Relaxed structures: PbCaTi2O6

Hydrostatic pressure was applied to PbCaTi2O6. The atoms and the lattice relaxed at each pressure.

PbCaTi2O6 (P4/mmm), at 1.5 GPa, relaxed in PBE (Quantum ESPRESSO):
{"group": "P4/mmm", "cell": {"a": 3.912, "c": 7.837}, "sites": [["Ca", "1d", 0.5, 0.5, 0.5], ["O", "1a", 0, 0, 0], ["O", "1b", 0, 0, 0.5], ["O", "4i", 0, 0.5, 0.2614], ["Pb", "1c", 0.5, 0.5, 0], ["Ti", "2g", 0, 0, 0.2554]]}

PbCaTi2O6 (P4/mmm), at 3 GPa, relaxed in PBE (Quantum ESPRESSO):
{"group": "P4/mmm", "cell": {"a": 3.902, "c": 7.815}, "sites": [["Ca", "1d", 0.5, 0.5, 0.5], ["O", "1a", 0, 0, 0], ["O", "1b", 0, 0, 0.5], ["O", "4i", 0, 0.5, 0.2614], ["Pb", "1c", 0.5, 0.5, 0], ["Ti", "2g", 0, 0, 0.2553]]}

PbCaTi2O6 (P4/mmm), at 4.5 GPa, relaxed in PBE (Quantum ESPRESSO):
{"group": "P4/mmm", "cell": {"a": 3.892, "c": 7.794}, "sites": [["Ca", "1d", 0.5, 0.5, 0.5], ["O", "1a", 0, 0, 0], ["O", "1b", 0, 0, 0.5], ["O", "4i", 0, 0.5, 0.2615], ["Pb", "1c", 0.5, 0.5, 0], ["Ti", "2g", 0, 0, 0.2552]]}
